Relaxed structures: Ga5NP2As2

In Ga5NP2As2, every Ga atom was replaced by B, Al or In. Each began in the structure of Ga5NP2As2, and the atoms and the lattice relaxed within its symmetry.

Ga5NP2As2 (R3m), unstable to distortion according to a learned potential, relaxed in PBE (VASP):
{"group": "R3m", "cell": {"a": 3.849, "c": 47.108}, "sites": [["As", "3a", 0, 0, 0.0525], ["As", "3a", 0, 0, 0.647], ["Ga", "3a", 0, 0, 0.0002], ["Ga", "3a", 0, 0, 0.1933], ["Ga", "3a", 0, 0, 0.406], ["Ga", "3a", 0, 0, 0.5943], ["Ga", "3a", 0, 0, 0.8073], ["N", "3a", 0, 0, 0.8491], ["P", "3a", 0, 0, 0.2441], ["P", "3a", 0, 0, 0.4561]]}

B5NP2As2 (R3m), unstable to distortion according to a learned potential, relaxed in PBE (VASP):
{"group": "R3m", "cell": {"a": 3.204, "c": 38.959}, "sites": [["As", "3a", 0, 0, 0.0532], ["As", "3a", 0, 0, 0.6475], ["B", "3a", 0, 0, 0.0001], ["B", "3a", 0, 0, 0.1942], ["B", "3a", 0, 0, 0.406], ["B", "3a", 0, 0, 0.5938], ["B", "3a", 0, 0, 0.8073], ["N", "3a", 0, 0, 0.8479], ["P", "3a", 0, 0, 0.2441], ["P", "3a", 0, 0, 0.4559]]}

Al5NP2As2 (R3m), unstable to distortion according to a learned potential, relaxed in PBE (VASP):
{"group": "R3m", "cell": {"a": 3.816, "c": 46.89}, "sites": [["Al", "3a", 0, 0, 0.0002], ["Al", "3a", 0, 0, 0.1927], ["Al", "3a", 0, 0, 0.4063], ["Al", "3a", 0, 0, 0.594], ["Al", "3a", 0, 0, 0.8087], ["As", "3a", 0, 0, 0.0526], ["As", "3a", 0, 0, 0.6466], ["N", "3a", 0, 0, 0.8491], ["P", "3a", 0, 0, 0.2431], ["P", "3a", 0, 0, 0.4569]]}

In5NP2As2 (R3m), relaxed in PBE (VASP):
{"group": "R3m", "cell": {"a": 4.156, "c": 51.126}, "sites": [["As", "3a", 0, 0, 0.0522], ["As", "3a", 0, 0, 0.6469], ["In", "3a", 0, 0, 0.0003], ["In", "3a", 0, 0, 0.1934], ["In", "3a", 0, 0, 0.4058], ["In", "3a", 0, 0, 0.5946], ["In", "3a", 0, 0, 0.807], ["N", "3a", 0, 0, 0.8498], ["P", "3a", 0, 0, 0.2442], ["P", "3a", 0, 0, 0.4558]]}

Al5NP2As2 (R3m), held on the lattice of Ga5NP2As2, relaxed in PBE (VASP):
{"group": "R3m", "cell": {"a": 3.849, "c": 47.108}, "sites": [["Al", "3a", 0, 0, 0.1914], ["Al", "3a", 0, 0, 0.406], ["Al", "3a", 0, 0, 0.5938], ["Al", "3a", 0, 0, 0.8073], ["Al", "3a", 0, 0, 0.9999], ["As", "3a", 0, 0, 0.3533], ["As", "3a", 0, 0, 0.9473], ["N", "3a", 0, 0, 0.1511], ["P", "3a", 0, 0, 0.5431], ["P", "3a", 0, 0, 0.7568]]}
